Relaxed structures: Y2Ir3PtSi4

In Y2Ir3PtSi4, one Si atom in 12 (site 3 of 3) was replaced by As or Sn. All runs used one cell of 30 atoms, in which the atoms and the lattice relaxed.

Y2Ir3PtSi4 (C222), relaxed in r2SCAN:
{"group": "C222", "cell": {"a": 5.772, "b": 5.79, "c": 9.981}, "sites": [["Ir", "2a", 0, 0, 0], ["Ir", "4k", 0.25, 0.25, 0.6279], ["Pt", "2b", 0, 0.5, 0], ["Si", "2c", 0, 0.5, 0.5], ["Si", "2d", 0, 0, 0.5], ["Si", "4k", 0.25, 0.25, 0.8626], ["Y", "4k", 0.25, 0.25, 0.2585]]}

Y2Ir3PtSi4 (C222), relaxed in PBEsol:
{"group": "C222", "cell": {"a": 5.742, "b": 5.76, "c": 9.949}, "sites": [["Ir", "2a", 0, 0, 0], ["Ir", "4k", 0.25, 0.25, 0.6279], ["Pt", "2b", 0, 0.5, 0], ["Si", "2c", 0, 0.5, 0.5], ["Si", "2d", 0, 0, 0.5], ["Si", "4k", 0.25, 0.25, 0.8624], ["Y", "4k", 0.25, 0.25, 0.258]]}

Y2Ir3PtSi4 (C222), relaxed in HSE06:
{"group": "C222", "cell": {"a": 5.752, "b": 5.769, "c": 9.963}, "sites": [["Ir", "2a", 0, 0, 0], ["Ir", "4k", 0.25, 0.25, 0.6278], ["Pt", "2b", 0, 0.5, 0], ["Si", "2c", 0, 0.5, 0.5], ["Si", "2d", 0, 0, 0.5], ["Si", "4k", 0.25, 0.25, 0.8622], ["Y", "4k", 0.25, 0.25, 0.2597]]}

As substituting for Si (site 3 of 3) in Y2Ir3PtSi4 (C222), 1 in 12, relaxed in r2SCAN:
30
Lattice="4.0817 4.0892 0 -8.1728 4.0986 0 0 0 10.0349" pbc="T T T"
Ir 0 0 0.036
Ir -0.003 4.093 0.036
Pt -2.059 2.048 0.062
Pt -6.117 6.143 0.062
Si -6.132 4.093 1.385
Si -2.044 4.097 1.385
Si 2.039 4.091 1.402
Y -0.002 2.046 2.629
Y -4.094 6.149 2.566
Y -0.001 6.132 2.566
Ir -6.105 4.07 3.729
Ir -2.071 4.12 3.729
Ir 2.039 4.091 3.741
Si -2.088 2.068 4.988
Si -4.088 4.095 5.044
Si -0.024 4.137 4.995
Si -6.088 6.123 4.988
Si -2.047 6.14 5.043
Si -4.07 8.143 4.995
Ir -0.002 2.046 6.152
Ir -4.083 2.047 6.334
Ir -4.093 6.144 6.334
Y -6.118 4.088 7.448
Y -2.058 4.103 7.448
Y 2.039 4.091 7.442
As -0.002 2.046 8.541
Si 0.008 6.125 8.677
Si -4.102 6.156 8.677
Ir -4.088 4.095 10.027
Pt -2.047 6.14 10.028

As substituting for Si (site 3 of 3) in Y2Ir3PtSi4 (C222), 1 in 12, relaxed in PBEsol:
30
Lattice="4.06 4.0682 0 -8.1312 4.0793 0 0 0 9.998" pbc="T T T"
Ir 0 0.001 0.033
Ir -0.004 4.071 0.033
Pt -2.048 2.039 0.057
Pt -6.087 6.113 0.057
Si -6.099 4.072 1.383
Si -2.036 4.08 1.383
Si 2.028 4.07 1.397
Y -0.002 2.036 2.611
Y -4.073 6.118 2.555
Y -0.001 6.101 2.555
Ir -6.074 4.052 3.718
Ir -2.061 4.1 3.718
Ir 2.028 4.07 3.725
Si -2.072 2.056 4.97
Si -4.067 4.076 5.029
Si -0.022 4.111 4.977
Si -6.063 6.096 4.97
Si -2.037 6.11 5.026
Si -4.053 8.108 4.977
Ir -0.002 2.036 6.139
Ir -4.074 6.115 6.306
Ir -0.001 6.104 6.306
Y -6.087 4.068 7.424
Y -2.048 4.083 7.424
Y 2.028 4.07 7.419
As -0.002 2.036 8.517
Si -4.081 6.125 8.64
Si 0.006 6.095 8.64
Ir -4.067 4.076 9.991
Pt -2.037 6.11 9.992

As substituting for Si (site 3 of 3) in Y2Ir3PtSi4 (C222), 1 in 12, relaxed in HSE06:
30
Lattice="4.0669 4.0735 0 -8.1415 4.0813 0 0 0 10.0158" pbc="T T T"
Ir 0 0.001 0.034
Ir -0.002 4.075 0.034
Pt -2.046 2.039 0.056
Pt -6.098 6.118 0.056
Si -6.11 4.078 1.387
Si -2.034 4.079 1.387
Si 2.032 4.075 1.406
Y -0.001 2.038 2.632
Y -4.078 6.125 2.574
Y 0 6.106 2.574
Ir -6.079 4.053 3.722
Ir -2.065 4.104 3.722
Ir 2.032 4.075 3.737
Si -2.08 2.061 4.979
Si -4.072 4.079 5.038
Si -0.026 4.12 4.985
Si -6.064 6.096 4.979
Si -2.039 6.115 5.034
Si -4.051 8.111 4.985
Ir -0.001 2.038 6.141
Ir -4.077 6.121 6.321
Ir -0.001 6.11 6.321
Y -6.095 4.072 7.423
Y -2.05 4.085 7.423
Y 2.032 4.075 7.419
As -0.001 2.038 8.523
Si -4.089 6.132 8.656
Si 0.011 6.099 8.656
Ir -4.072 4.079 10.008
Pt -2.039 6.115 10.008

Sn substituting for Si (site 3 of 3) in Y2Ir3PtSi4 (C222), 1 in 12, relaxed in r2SCAN:
30
Lattice="4.0949 4.1048 0 -8.2324 4.1473 0 0 0 10.0726" pbc="T T T"
Ir -4.123 4.133 0.006
Pt -2.076 6.186 0.004
Pt -2.114 2.074 0.104
Ir -0.017 4.183 0.101
Pt -6.133 6.192 0.104
Ir -4.135 8.188 0.101
Si -6.182 4.138 1.391
Si -2.064 4.128 1.391
Si 2.04 4.112 1.434
Y -4.128 2.081 2.585
Y -0.007 2.06 2.65
Y -4.118 6.185 2.585
Ir -6.134 4.1 3.741
Ir -2.112 4.166 3.741
Ir 2.04 4.112 3.784
Si -2.163 2.111 4.989
Si -0.061 4.221 4.995
Si -6.083 6.155 4.989
Si -4.091 8.15 4.995
Si -4.123 4.133 5.072
Si -2.076 6.186 5.065
Ir -0.007 2.06 6.014
Ir -4.128 2.084 6.374
Ir -4.119 6.182 6.374
Y 2.04 4.112 7.341
Y -6.133 4.097 7.458
Y -2.114 4.169 7.458
Sn -0.007 2.06 8.575
Si -4.148 6.207 8.726
Si -0.003 6.164 8.726

Sn substituting for Si (site 3 of 3) in Y2Ir3PtSi4 (C222), 1 in 12, relaxed in PBEsol:
30
Lattice="4.0729 4.0833 0 -8.1877 4.1253 0 0 0 10.0398" pbc="T T T"
Ir -4.101 4.111 0.005
Pt -2.064 6.153 0.003
Pt -2.099 2.064 0.106
Ir -0.017 4.157 0.102
Pt -6.103 6.159 0.106
Ir -4.111 8.148 0.102
Si -6.145 4.112 1.39
Si -2.057 4.11 1.39
Si 2.029 4.09 1.43
Y -0.007 2.049 2.633
Y -4.104 2.068 2.574
Y -4.098 6.154 2.574
Ir -6.098 4.076 3.731
Ir -2.104 4.146 3.731
Ir 2.029 4.09 3.767
Si -2.148 2.097 4.97
Si -0.058 4.194 4.975
Si -6.054 6.126 4.97
Si -4.071 8.111 4.975
Si -4.101 4.111 5.061
Si -2.064 6.153 5.053
Ir -0.007 2.049 5.994
Ir -4.103 2.07 6.353
Ir -4.099 6.152 6.353
Y 2.029 4.09 7.325
Y -6.1 4.076 7.437
Y -2.101 4.146 7.437
Sn -0.007 2.049 8.539
Si -0.001 6.13 8.696
Si -4.128 6.175 8.696

Sn substituting for Si (site 3 of 3) in Y2Ir3PtSi4 (C222), 1 in 12, relaxed in HSE06:
30
Lattice="4.0772 4.0876 0 -8.2027 4.136 0 0 0 10.0545" pbc="T T T"
Ir -4.109 4.12 0.012
Pt -2.071 6.164 0.008
Pt -2.099 2.064 0.1
Ir -0.016 4.16 0.099
Pt -6.12 6.176 0.1
Ir -4.126 8.167 0.099
Si -6.167 4.131 1.387
Si -2.052 4.109 1.387
Si 2.031 4.096 1.445
Y -4.116 2.075 2.584
Y -4.103 6.164 2.584
Y -0.008 2.052 2.652
Ir -6.106 4.084 3.731
Ir -2.113 4.156 3.731
Ir 2.031 4.096 3.792
Si -2.168 2.114 4.982
Si -0.074 4.217 4.986
Si -6.051 6.126 4.982
Si -4.068 8.111 4.986
Si -4.109 4.12 5.072
Si -2.071 6.164 5.062
Ir -0.008 2.052 5.98
Ir -4.115 2.079 6.37
Ir -4.104 6.161 6.37
Y 2.031 4.096 7.315
Y -6.111 4.086 7.437
Y -2.108 4.154 7.437
Sn -0.008 2.052 8.539
Si 0 6.135 8.712
Si -4.141 6.192 8.712
